Relaxed structures from a DFT study of Be on In's site in ZnInGaO4 (R3m); ordered model, Be relaxed off the site

They can include metastable forms, forms that only their symmetry keeps from distorting, and reference structures, such as a clean host or a free molecule. Many lattices were held, and may come from another functional.

A supercell with the defect (1 Be, 9 Ga, 8 In, 36 O and 9 Zn atoms, charge -1), relaxed in r2SCAN:
63
Lattice="-4.9757 -8.6182 0 -9.9514 0 0 3.3171 -3.8303 -8.603" pbc="T T T"
Zn -8.288 -12.443 -8.593
Zn -9.945 -9.572 -8.593
Zn -6.63 -3.827 -8.589
O -8.27 -10.519 -8.054
O -4.985 -10.52 -8.076
O -1.669 -10.52 -8.051
O -6.628 -7.673 -8.076
O -0.017 -7.644 -8.062
O -4.97 -4.802 -8.051
O -1.653 -4.809 -8.062
O 1.65 -4.792 -8.052
O -3.304 -7.652 -8.024
O -9.925 -9.574 -6.153
O -3.301 -3.809 -6.153
Ga -8.289 -10.532 -6.073
Ga -4.979 -10.531 -6.078
O -3.352 -9.578 -6.137
Ga -9.949 -7.664 -6.063
Ga -6.634 -7.665 -6.077
O -8.28 -6.738 -6.15
O -4.994 -6.734 -6.136
O -1.659 -6.704 -6.073
Ga -8.294 -4.789 -6.058
Ga -1.659 -4.786 -6.063
O -6.634 -3.831 -6.143
O -0.023 -3.803 -6.15
Ga -11.615 -10.534 -6.048
O -6.632 -9.575 -6.047
Ga -3.325 -7.666 -6.049
Ga -4.978 -4.793 -6.048
O -11.611 -10.368 -4.186
O -8.431 -4.868 -4.197
O -4.835 -4.871 -4.186
O -9.938 -7.672 -4.121
O -3.334 -7.67 -4.11
O -6.633 -7.641 -4.088
O -1.662 -4.771 -4.121
O -3.336 -1.926 -4.094
O 0.018 -1.924 -4.089
In -10 -9.622 -3.053
In -11.612 -6.705 -3.075
In -8.273 -6.637 -3.063
In -3.381 -3.85 -3.054
In -9.885 -3.847 -3.064
In -13.219 -9.624 -3.042
In -6.632 -9.574 -3.029
In -4.993 -6.636 -3.041
Be -6.632 -3.829 -2.214
O -11.606 -8.606 -1.959
O -8.306 -8.609 -1.994
O -4.959 -8.609 -1.979
O -9.957 -5.749 -1.992
O -3.304 -5.749 -1.96
O -6.637 -5.46 -1.993
O -8.047 -3.018 -1.994
O -5.218 -3.014 -2.005
O -1.657 -2.888 -1.994
Zn -8.298 -8.614 -0.012
Zn -9.951 -5.744 -0.041
Zn -6.636 -5.733 -0.004
Zn -8.284 -2.878 -0.005
Zn -4.98 -2.874 -0.025
Zn -1.659 -2.877 -0.012

A supercell with the defect (1 Be, 25 Ga, 24 In, 100 O and 25 Zn atoms, charge -1), relaxed in r2SCAN:
175
Lattice="-8.2929 -4.7879 8.603 0 9.5758 8.603 -8.2929 4.7879 -8.603" pbc="T T T"
Zn -8.293 4.788 -8.577
O -8.293 4.788 -6.172
Ga -9.952 3.83 -6.072
Ga -6.634 3.83 -6.072
Ga -8.293 6.703 -6.072
O -10.075 3.759 -4.209
O -6.512 3.759 -4.209
O -8.293 6.845 -4.209
In -9.918 2.005 -3.072
In -6.668 2.005 -3.072
In -11.516 4.772 -3.072
In -5.071 4.772 -3.072
In -9.891 7.586 -3.072
In -6.696 7.586 -3.072
In -13.251 1.925 -3.049
In -3.336 1.925 -3.049
In -8.293 10.512 -3.049
Be -8.293 4.788 -2.221
O -11.599 2.879 -1.974
O -4.988 2.879 -1.975
O -8.293 3.165 -1.995
O -9.699 5.599 -1.995
O -6.888 5.599 -1.995
O -8.293 8.605 -1.974
Zn -13.256 0.003 0.003
Zn -9.945 0.014 -0.015
Zn -6.641 0.014 -0.015
Zn -3.33 0.003 0.003
Zn -14.919 2.882 0.003
Zn -11.595 2.881 -0.017
Zn -8.293 2.884 -0.022
Zn -4.992 2.882 -0.017
Zn -1.668 2.882 0.003
Zn -13.254 5.744 -0.015
Zn -9.942 5.739 -0.022
Zn -6.645 5.739 -0.022
Zn -3.333 5.744 -0.015
Zn -11.602 8.605 -0.015
Zn -8.293 8.6 -0.017
Zn -4.985 8.605 -0.015
Zn -9.956 11.478 0.002
Zn -6.631 11.478 0.003
O -13.243 1.93 0.529
O -3.343 1.93 0.529
O -8.293 10.503 0.529
O -9.934 1.929 0.564
O -6.653 1.93 0.564
O -11.589 4.796 0.564
O -8.293 4.788 0.603
O -4.998 4.796 0.564
O -9.948 7.638 0.564
O -6.638 7.638 0.564
O -13.243 0.023 2.446
O -3.343 0.023 2.446
O -14.895 2.883 2.446
O -1.692 2.883 2.446
O -9.944 11.457 2.446
O -6.642 11.457 2.446
Ga -11.61 -0.952 2.531
Ga -8.293 -0.954 2.538
Ga -4.977 -0.952 2.531
O -9.948 0.008 2.514
O -6.639 0.008 2.514
Ga -13.263 1.918 2.512
Ga -9.949 1.917 2.542
Ga -6.637 1.917 2.542
Ga -3.323 1.918 2.512
O -11.606 2.875 2.528
O -4.981 2.875 2.528
Ga -14.923 4.785 2.531
Ga -11.608 4.789 2.542
Ga -4.979 4.789 2.542
Ga -1.664 4.785 2.531
O -13.26 5.745 2.514
O -3.327 5.745 2.514
Ga -13.266 7.658 2.538
Ga -9.951 7.657 2.542
Ga -6.635 7.657 2.542
Ga -3.321 7.658 2.538
O -11.606 8.61 2.514
O -8.293 8.613 2.528
O -4.981 8.61 2.514
Ga -11.606 10.53 2.531
Ga -8.293 10.527 2.512
Ga -4.981 10.53 2.531
O -8.293 2.872 2.555
Ga -8.293 4.788 2.557
O -9.953 5.746 2.555
O -6.634 5.746 2.555
O -11.613 -0.952 4.479
O -8.293 -0.955 4.491
O -4.974 -0.952 4.479
O -13.298 1.898 4.487
O -9.964 1.913 4.501
O -6.623 1.913 4.501
O -3.289 1.898 4.487
O -14.924 4.783 4.479
O -11.618 4.778 4.501
O -8.293 4.788 4.511
O -4.968 4.778 4.501
O -1.663 4.783 4.479
O -13.266 7.659 4.491
O -9.948 7.672 4.501
O -6.639 7.672 4.501
O -3.32 7.659 4.491
O -11.604 10.532 4.479
O -4.982 10.532 4.479
O -8.293 10.567 4.487
In -8.293 -2.87 5.574
In -9.974 -0.004 5.564
In -6.612 -0.004 5.564
In -11.638 2.857 5.564
In -8.293 2.867 5.57
In -4.949 2.857 5.564
In -13.284 5.728 5.564
In -9.957 5.748 5.57
In -6.63 5.748 5.57
In -3.303 5.728 5.564
In -14.925 8.617 5.574
In -11.603 8.639 5.564
In -8.293 8.65 5.564
In -4.984 8.639 5.564
In -1.661 8.617 5.574
O -9.961 -1.913 6.623
O -6.626 -1.913 6.623
O -11.678 0.939 6.614
O -4.909 0.939 6.614
O -8.293 0.951 6.62
O -13.319 3.781 6.614
O -9.965 3.822 6.628
O -6.622 3.823 6.627
O -3.268 3.781 6.614
O -14.93 6.694 6.623
O -11.616 6.706 6.62
O -8.293 6.718 6.627
O -4.971 6.706 6.62
O -1.657 6.694 6.623
O -13.262 9.582 6.623
O -9.934 9.643 6.614
O -6.653 9.643 6.614
O -3.324 9.582 6.623
Zn -8.293 0.962 8.597
Zn -9.956 3.828 8.602
Zn -6.631 3.828 8.602
Zn -11.606 6.7 8.597
Zn -8.293 6.708 8.602
Zn -4.98 6.7 8.597
O -8.293 -2.852 9.147
O -9.961 0.025 9.149
O -6.626 0.025 9.149
O -13.251 5.725 9.149
O -3.335 5.725 9.149
O -14.909 8.607 9.147
O -11.584 8.613 9.149
O -5.003 8.613 9.149
O -1.677 8.608 9.147
O -11.615 2.87 9.163
O -8.293 2.878 9.165
O -4.971 2.87 9.163
O -9.947 5.742 9.165
O -6.64 5.742 9.165
O -8.293 8.624 9.163
O -8.293 0.955 11.11
Ga -8.293 2.87 11.141
O -9.954 3.829 11.118
O -6.632 3.829 11.118
Ga -9.954 5.746 11.141
Ga -6.633 5.746 11.141
O -11.612 6.704 11.11
O -8.293 6.706 11.118
O -4.974 6.704 11.11
O -8.293 2.871 13.093
O -9.953 5.746 13.093
O -6.634 5.746 13.093
O -8.293 4.788 15.238

A supercell with the defect (1 Be, 9 Ga, 8 In, 36 O and 9 Zn atoms, charge -1), relaxed in HSE06:
63
Lattice="-4.9688 -8.6062 0 -9.9376 0 0 3.3125 -3.825 -8.6122" pbc="T T T"
Zn -9.933 -9.56 -8.605
Zn -6.622 -3.822 -8.601
Zn -3.309 -3.821 -8.605
O -8.261 -10.506 -8.054
O -4.979 -10.506 -8.076
O -6.62 -7.663 -8.076
O -0.017 -7.635 -8.061
O -1.652 -4.802 -8.061
O -1.668 -10.507 -8.045
O -3.301 -7.642 -8.021
O -4.966 -4.795 -8.045
O 1.647 -4.785 -8.047
Ga -8.279 -10.518 -6.073
Ga -4.975 -10.517 -6.078
O -9.908 -9.561 -6.148
O -3.354 -9.565 -6.132
Ga -9.936 -7.654 -6.062
Ga -6.626 -7.657 -6.078
O -8.268 -6.733 -6.145
O -4.991 -6.729 -6.132
O -1.658 -6.695 -6.075
Ga -8.284 -4.783 -6.057
Ga -1.659 -4.778 -6.062
O -6.626 -3.826 -6.128
O -3.296 -3.802 -6.148
O -0.027 -3.795 -6.145
Ga -11.6 -10.52 -6.045
O -6.624 -9.563 -6.043
Ga -3.323 -7.656 -6.046
Ga -4.973 -4.787 -6.045
O -11.597 -10.337 -4.192
O -8.436 -4.871 -4.204
O -4.814 -4.874 -4.191
O -9.929 -7.661 -4.121
O -3.327 -7.659 -4.11
O -6.625 -7.631 -4.083
O -1.661 -4.769 -4.121
O -3.334 -1.925 -4.089
O 0.017 -1.923 -4.083
In -9.988 -9.607 -3.061
In -11.597 -6.696 -3.078
In -8.266 -6.63 -3.071
In -9.874 -3.844 -3.072
In -3.376 -3.847 -3.062
In -13.201 -9.61 -3.05
In -6.624 -9.562 -3.03
In -4.985 -6.628 -3.05
Be -6.624 -3.824 -2.211
O -11.592 -8.596 -1.969
O -8.295 -8.598 -2.004
O -4.953 -8.597 -1.988
O -9.943 -5.741 -2.002
O -3.303 -5.741 -1.969
O -6.628 -5.454 -1.999
O -8.038 -3.013 -2
O -5.211 -3.01 -2.011
O -1.656 -2.885 -2.004
Zn -8.288 -8.603 -0.013
Zn -9.939 -5.737 -0.045
Zn -6.628 -5.724 -0.003
Zn -8.272 -2.876 -0.003
Zn -4.975 -2.872 -0.023
Zn -1.658 -2.875 -0.013

A supercell with the defect (1 Be, 9 Ga, 8 In, 36 O and 9 Zn atoms, charge -1), relaxed in PBEsol:
63
Lattice="-4.9748 -8.6167 0 -9.9497 0 0 3.3166 -3.8296 -8.5971" pbc="T T T"
Zn -9.947 -9.571 -8.584
Zn -6.63 -3.826 -8.576
Zn -3.314 -3.826 -8.584
O -4.983 -10.518 -8.07
O -6.626 -7.671 -8.07
O -0.019 -7.643 -8.055
O -1.655 -4.81 -8.055
O -8.271 -10.518 -8.047
O -1.671 -10.516 -8.042
O -3.306 -7.651 -8.015
O -4.969 -4.804 -8.042
O 1.646 -4.792 -8.043
Ga -8.289 -10.531 -6.064
Ga -4.98 -10.53 -6.07
O -9.925 -9.574 -6.143
O -3.353 -9.577 -6.123
Ga -9.949 -7.663 -6.056
Ga -6.633 -7.665 -6.07
O -8.279 -6.738 -6.141
O -4.995 -6.733 -6.123
O -1.66 -6.704 -6.065
Ga -1.66 -4.786 -6.056
O -6.634 -3.831 -6.145
O -3.303 -3.81 -6.143
O -0.024 -3.803 -6.141
Ga -11.615 -10.534 -6.036
O -6.632 -9.574 -6.04
Ga -3.326 -7.665 -6.04
Ga -8.293 -4.789 -6.048
Ga -4.98 -4.793 -6.035
O -11.61 -10.39 -4.171
O -8.414 -4.858 -4.185
O -4.856 -4.859 -4.17
O -9.938 -7.672 -4.112
O -3.334 -7.67 -4.1
O -6.634 -7.643 -4.079
O -1.663 -4.772 -4.112
O -3.334 -1.925 -4.084
O 0.014 -1.924 -4.079
In -11.611 -6.704 -3.068
In -8.273 -6.638 -3.057
In -9.885 -3.847 -3.058
In -13.219 -9.623 -3.036
In -9.999 -9.62 -3.048
In -6.632 -9.574 -3.016
In -4.994 -6.637 -3.036
In -3.38 -3.85 -3.048
Be -6.631 -3.828 -2.242
O -11.605 -8.607 -1.955
O -8.308 -8.607 -1.988
O -4.957 -8.607 -1.971
O -9.955 -5.748 -1.987
O -3.306 -5.748 -1.955
O -6.638 -5.462 -1.993
O -8.05 -3.018 -1.993
O -5.215 -3.012 -2.004
O -1.658 -2.891 -1.988
Zn -8.298 -8.613 -0.008
Zn -9.95 -5.743 -0.036
Zn -6.636 -5.73 -0.008
Zn -8.281 -2.879 -0.009
Zn -4.982 -2.875 -0.028
Zn -1.66 -2.877 -0.008
